Relaxed structures: Ca2Rh2Ag

In Ca2Rh2Ag, a fraction x of the Rh atoms was replaced by Ir. Every composition used one cell of 10 atoms with 4 of these sites, and the atoms and the lattice relaxed.

Ca2Rh2Ag (C2/m), relaxed in r2SCAN (our DFT code):
{"group": "C2/m", "cell": {"a": 7.012, "b": 8.626, "c": 4.583, "beta": 130.76}, "sites": [["Ag", "2c", 0, 0, 0.5], ["Ca", "4g", 0, 0.2986, 0], ["Rh", "4i", 0.2341, 0.5, 0.734]]}

Ca2Rh2Ag (C2/m), relaxed in PBEsol (our DFT code):
{"group": "C2/m", "cell": {"a": 6.947, "b": 8.579, "c": 4.541, "beta": 130.75}, "sites": [["Ag", "2c", 0, 0, 0.5], ["Ca", "4g", 0, 0.299, 0], ["Rh", "4i", 0.2355, 0.5, 0.7356]]}

Ca2Rh2Ag (C2/m), relaxed in r2SCAN+SOC (our DFT code):
{"group": "C2/m", "cell": {"a": 7.007, "b": 8.64, "c": 4.59, "beta": 130.86}, "sites": [["Ag", "2c", 0, 0, 0.5], ["Ca", "4g", 0, 0.299, 0], ["Rh", "4i", 0.2347, 0.5, 0.7347]]}

Ca2Rh2Ag (C2/m), relaxed in HSE06 (our DFT code):
{"group": "C2/m", "cell": {"a": 7.06, "b": 8.573, "c": 4.651, "beta": 131.16}, "sites": [["Ag", "2c", 0, 0, 0.5], ["Ca", "4g", 0, 0.297, 0], ["Rh", "4i", 0.2329, 0.5, 0.7327]]}

Ca4IrRh3Ag2 (Cm), relaxed in PBEsol (our DFT code):
{"group": "Cm", "cell": {"a": 6.934, "b": 8.642, "c": 6.928, "beta": 97.16}, "sites": [["Ag", "2a", 0.248, 0.5, 0.7479], ["Ag", "2a", 0.2518, 0, 0.2524], ["Ca", "4b", 0.0011, 0.1996, 0.5009], ["Ca", "4b", 0.4983, 0.1984, 0.9995], ["Ir", "2a", 0.13, 0, 0.8695], ["Rh", "2a", 0.1337, 0.5, 0.3663], ["Rh", "2a", 0.3661, 0, 0.6343], ["Rh", "2a", 0.3715, 0.5, 0.1288]]}

Ca4IrRh3Ag2 (Cm), relaxed in r2SCAN+SOC (our DFT code):
{"group": "Cm", "cell": {"a": 6.987, "b": 8.727, "c": 6.981, "beta": 96.46}, "sites": [["Ag", "2a", 0.2474, 0.5, 0.7473], ["Ag", "2a", 0.2523, 0, 0.253], ["Ca", "4b", 0.0016, 0.1991, 0.5012], ["Ca", "4b", 0.4977, 0.1975, 0.9995], ["Ir", "2a", 0.1294, 0, 0.87], ["Rh", "2a", 0.1344, 0.5, 0.3657], ["Rh", "2a", 0.3655, 0, 0.6348], ["Rh", "2a", 0.3725, 0.5, 0.1278]]}

Ca2IrRhAg (Cm), relaxed in r2SCAN (our DFT code):
{"group": "Cm", "cell": {"a": 6.966, "b": 8.762, "c": 4.688, "beta": 132.27}, "sites": [["Ag", "2a", 0.0009, 0, 0.5009], ["Ca", "4b", 0.0012, 0.3032, 0.0013], ["Ir", "2a", 0.2361, 0.5, 0.7364], ["Rh", "2a", 0.2605, 0, 0.2601]]}

Ca2IrRhAg (Cm), relaxed in PBEsol (our DFT code):
{"group": "Cm", "cell": {"a": 6.913, "b": 8.687, "c": 4.62, "beta": 131.9}, "sites": [["Ag", "2a", 0.0003, 0, 0.5003], ["Ca", "4b", 0.0006, 0.3025, 0.0007], ["Ir", "2a", 0.237, 0.5, 0.7373], ["Rh", "2a", 0.2614, 0, 0.261]]}

Ca2IrRhAg (Cm), relaxed in SCAN+rVV10 (VASP):
{"group": "Cm", "cell": {"a": 6.88, "b": 8.785, "c": 4.666, "beta": 132.65}, "sites": [["Ag", "2a", 0.4987, 0.5, 0.499], ["Ca", "4b", 0.4995, 0.1955, 0.9989], ["Ir", "2a", 0.2397, 0.5, 0.7398], ["Rh", "2a", 0.2625, 0, 0.2634]]}

Ca2IrRhAg (Cm), relaxed in r2SCAN+SOC (our DFT code):
{"group": "Cm", "cell": {"a": 6.965, "b": 8.779, "c": 4.688, "beta": 132.28}, "sites": [["Ag", "2a", 0.0005, 0, 0.5005], ["Ca", "4b", 0.001, 0.3034, 0.001], ["Ir", "2a", 0.2371, 0.5, 0.7374], ["Rh", "2a", 0.2604, 0, 0.26]]}

Ca2IrRhAg (Cm), relaxed in HSE06 (our DFT code):
{"group": "Cm", "cell": {"a": 6.976, "b": 8.816, "c": 4.767, "beta": 133.08}, "sites": [["Ag", "2a", 0.0003, 0, 0.5002], ["Ca", "4b", 0.001, 0.3034, 0.0012], ["Ir", "2a", 0.2374, 0.5, 0.7377], ["Rh", "2a", 0.2602, 0, 0.2598]]}

Ca4Ir3RhAg2 (Cm), relaxed in PBEsol (our DFT code):
{"group": "Cm", "cell": {"a": 6.906, "b": 8.745, "c": 6.905, "beta": 95.22}, "sites": [["Ag", "2a", 0.2477, 0, 0.2477], ["Ag", "2a", 0.2522, 0.5, 0.7524], ["Ca", "4b", 0.0011, 0.1956, 0.5006], ["Ca", "4b", 0.4987, 0.1965, 0.9995], ["Ir", "2a", 0.1281, 0.5, 0.3719], ["Ir", "2a", 0.1333, 0, 0.8666], ["Ir", "2a", 0.3715, 0, 0.6289], ["Rh", "2a", 0.3677, 0.5, 0.1321]]}

Ca4Ir3RhAg2 (Cm), relaxed in r2SCAN+SOC (our DFT code):
{"group": "Cm", "cell": {"a": 6.956, "b": 8.837, "c": 6.952, "beta": 94.56}, "sites": [["Ag", "2a", 0.2474, 0, 0.2474], ["Ag", "2a", 0.2524, 0.5, 0.7529], ["Ca", "4b", 0.0015, 0.1948, 0.5009], ["Ca", "4b", 0.4982, 0.1958, 0.9993], ["Ir", "2a", 0.1276, 0.5, 0.3722], ["Ir", "2a", 0.1333, 0, 0.8664], ["Ir", "2a", 0.3722, 0, 0.6285], ["Rh", "2a", 0.3679, 0.5, 0.1322]]}

Ca2Ir2Ag (Immm), relaxed in r2SCAN (our DFT code):
{"group": "Immm", "cell": {"a": 4.753, "b": 5.066, "c": 8.867}, "sites": [["Ag", "2b", 0, 0.5, 0.5], ["Ca", "4i", 0, 0, 0.3057], ["Ir", "4g", 0, 0.2599, 0]]}

Ca2Ir2Ag (started in Immm), relaxed in PBEsol (our DFT code):
{"group": "C2/m", "cell": {"a": 6.898, "b": 8.78, "c": 4.683, "beta": 132.73}, "sites": [["Ag", "2c", 0, 0, 0.5], ["Ca", "4g", 0, 0.305, 0], ["Ir", "4i", 0.2397, 0.5, 0.74]]}

Ca2Ir2Ag (started in Immm), relaxed in SCAN+rVV10 (VASP):
{"group": "C2/m", "cell": {"a": 6.846, "b": 8.885, "c": 4.72, "beta": 133.56}, "sites": [["Ag", "2c", 0, 0, 0.5], ["Ca", "4g", 0, 0.3062, 0], ["Ir", "4i", 0.2408, 0.5, 0.7409]]}

Ca2Ir2Ag (started in Immm), relaxed in r2SCAN+SOC (our DFT code):
{"group": "C2/m", "cell": {"a": 6.94, "b": 8.88, "c": 4.743, "beta": 133.05}, "sites": [["Ag", "2c", 0, 0, 0.5], ["Ca", "4g", 0, 0.3058, 0], ["Ir", "4i", 0.2403, 0.5, 0.7409]]}
